Zr2TiS5Se (Cm)

This crystal was derived from Hf2TiS5Se (Cm; itself made from HfS2 by substitution) by replacing Hf by Zr.

How was it computed?
The geometry is from r2SCAN+rVV10 (500 eV cutoff) under symmetry constraints. Single-point runs followed with the hybrid HSE06. Values from rVV10 follow a separate relaxation.

Computing times, on virtual CPUs of a shared AMD EPYC server
Method | k-points | One run
r2SCAN+rVV10 | 9×9×4 | 2.8 min on 1 CPU
rVV10 | 9×9×4 | 1.9 min on 1 CPU
r2SCAN | 9×9×4 | 90 s on 1 CPU
HSE06 | 5×5×2 | 49 s on 2 CPUs
One run is the wall time to compute the 9-atom cell from scratch, at fixed geometry with those k-points, plus any analysis of its bands, orbitals and charges, which differs between methods.

The formation energy's elemental references include the S8 molecule.

Where are the atoms?
The crystal is monoclinic, Cm (No. 8), with a = 13.274 Å, b = 3.616 Å, c = 8.649 Å, β = 105.6°. Its sites are S 2a (0.2959, 0, 0.356), 2a (0.3615, 0, 0.967), 2a (0.9742, 0, 0.696), 2a (0.6428, 0, 0.044), 2a (0.6939, 0, 0.625); Ti 2a (0.6693, 0, 0.334); Se 2a (0.0269, 0, 0.317); Zr 2a (0.0022, 0, 0.001), 2a (0.3331, 0, 0.661). Ti has 4 S at 2.43 to 2.45 and 2 Se at 2.59 Å.

What does the calculation predict?
Property | Method and value
Band gap (eV) | r2SCAN+rVV10 gives 0.69, HSE06 gives 1.19, rVV10 gives 0.40
Formation energy (eV/atom) | r2SCAN+rVV10 gives −1.722, rVV10 gives −1.543
Volume per atom (Å³) | r2SCAN+rVV10 gives 22.21, rVV10 gives 22.48
Harmonic-mean hole mass (m_e) | r2SCAN+rVV10 gives 0.43, rVV10 gives 0.63
Highest TO phonon at Γ (cm⁻¹) | r2SCAN+rVV10 gives 343, rVV10 gives 322

In r2SCAN+rVV10 the gap is indirect; the valence edge is mainly S p and Se p; the conduction edge is mainly Ti d and Zr d.

What is known of its stability?
At 0 K, r2SCAN+rVV10 finds no imaginary vibration at the zone centre, though rVV10 finds it unstable, with imaginary vibration at the zone centre (down to 28i cm⁻¹).